SrYNi2O5 (P4/mmm)

The starting structure is that of BaYMn2O5 (I4/mmm), with Mn replaced by Ni, and Ba replaced by Sr.

VASP relaxed the atoms and the lattice in PBE+U, with PBE PAW potentials (O, Ni_pv, Sr_sv, Y_sv), a 520 eV cutoff, Gaussian smearing of 0.05 eV, U = 6.2 eV on Ni d and 4×4×4 k-points along the computed cell's own vectors. r2SCAN was run once at that geometry, with no U, from the same starting spins. The spins are collinear and spin–orbit coupling is left out, so no moment has an orbital part. An atom's moment is the part within a sphere round it, so the atoms' moments needn't add up to the cell's. In a test, such moments on V to Ni lay typically 0.2 to 0.4 μB from measured ordered moments. In a test, a search of spin orders like the one below ended with antiparallel spins for three in four known antiferromagnets, and with parallel ones for seven in eight ferromagnets.

Computing times, on virtual CPUs of a shared Intel Xeon server
Method | k-points | Work | Runs | Total CPU time
PBE+U (VASP) | 4×4×4 | 1 cell of 18 atoms, relaxed | 10 | 4.2 h
r2SCAN (VASP) | 4×4×4 | 1 cell of 18 atoms, fixed geometry | 1 | 35 min
A total includes any relaxation, mostly from another method's geometry, and further runs for band edges, spin states, other properties or references, whose cells and meshes can differ.

In a metal, r2SCAN tends to overstate moments. The PBE+U formation energy is against the pure elements, each relaxed by the same method but with no U on Ni. It includes the fitted corrections of Wang et al. (2021) that the Materials Project uses: −0.687 eV for each O and −2.541 eV for each Ni. In a test on known compounds, such values lay typically 0.05 eV per atom from measured enthalpies, and over 0.18 in one case of ten. It doesn't show whether the crystal is stable against other compounds.

Property | Method and value
Net spin moment of the 18-atom cell | PBE+U gives 6.00 μB, r2SCAN gives 5.95 μB
Formation energy | PBE+U gives −2.325 eV/atom
Volume | PBE+U gives 12.39 Å³ per atom

In PBE+U the state given has parallel spins, and no gap or one of under 0.1 eV. Its spins started with sizes of 3 μB on Ni. The crystal was first relaxed from a start with parallel spins, and two other patterns of signs were then tried at that geometry. The first state is the one given. The nearest other had antiparallel spins that cancel, and lay 89 meV per atom of Ni above it. An order that wasn't tried may lie lower. The relaxation kept the symmetry of the atoms and their starting spins. Any distortions of under 0.02 Å were then averaged out. The crystal started in the space group I4/mmm and ended in P4/mmm.

The crystal is tetragonal, P4/mmm (No. 123), with a = 3.844 Å, c = 7.550 Å. These and the sites are of the conventional cell, and the computed one has 18 atoms.

Element | Site | Position | Spin moment in PBE+U (μB) | Spin moment in r2SCAN (μB)
O | 1b | 0, 0, 1/2 | 0.02 | 0.14
O | 4i | 0, 1/2, 0.1884 | −0.06 | 0.02
Ni | 2g | 0, 0, 0.2412 | 1.59 | 1.32
Sr | 1d | 1/2, 1/2, 1/2 | 0.00 | 0.00
Y | 1c | 1/2, 1/2, 0 | 0.02 | 0.01